Computed properties of YRuSn2 (Cmcm)

The starting structure is a calculated one from the Open Quantum Materials Database.

How was it computed?
r2SCAN: meta-GGA DFT (VASP), gave the structure
HSE06: hybrid DFT (VASP), at the r2SCAN geometry
PBEsol: plane-wave DFT (VASP), relaxed for itself
PET-OMat-S: machine-learned potential, relaxed for itself

Computing times, on virtual CPUs of a shared Intel Xeon server
Method | k-points | One run
r2SCAN (VASP) | 9×9×5 | not given
r2SCAN (GPAW) | 9×9×5 | 4.1 min on 8 CPUs
PBEsol (VASP) | 9×9×5 | not given
MS0 (VASP) | 9×9×5 | not given
HSE06 (VASP) | 8×8×6 | not given
PET-OMat-S | n/a | under 1 s on 1 CPU
PBEsol+DMFT (w2dynamics) | 8×8×4 | not given
One run is the wall time to compute the 8-atom cell from scratch, at fixed geometry with those k-points, plus any analysis of its bands, orbitals and charges, which differs between methods. HSE06 (VASP) takes its exact exchange from every second k-point along each axis. DMFT's k-points and times are for primitive cells, which can have fewer atoms, and one run covers its bands and all the iterations of its loop.

HSE06 tends to make a metal's bands too wide and its moments too large, so a GGA is often nearer to measurement. The density of states is a broadened average over interpolated bands, and can be 20% or more from the value at the Fermi level itself.

Where are the atoms?
The crystal is orthorhombic (Cmcm). Its primitive cell in extended XYZ format, in Å:
8
Lattice="2.1688 -5.3613 0 2.1688 5.3613 0 0 0 7.4553" pbc="T T T"
Y 2.169 -4.596 1.864
Y 2.169 4.596 5.591
Ru 2.169 3.111 1.864
Ru 2.169 -3.111 5.591
Sn 2.169 -1.518 0.344
Sn 2.169 1.518 7.112
Sn 2.169 1.518 4.071
Sn 2.169 -1.518 3.384

What does the calculation predict?
Property | r2SCAN | HSE06 | PBEsol | PET-OMat-S
Formation energy (eV/atom) | −0.570 | n/a | −0.575 | −0.510
Volume per atom (Å³) | 21.67 | n/a | 21.11 | 21.99
Bulk modulus (GPa) | n/a | n/a | n/a | 94
Density of states at E_F (states/eV per atom) | 0.38 | 0.31 | 0.42 | n/a

It has no band gap in r2SCAN. It has none in HSE06 either. Dynamical mean-field theory (PBEsol+DMFT in w2dynamics; U = 4.7 eV and J = 0.62 eV on Ru d) describes the paramagnet at 600 K. Such results depend on U and J. The paramagnet is a Fermi liquid. It has a mass enhancement of 1.1 and no large unscreened d moment.

What is known of its stability?
At 0 K, PET-OMat-S finds no imaginary vibration in a supercell of 64 atoms.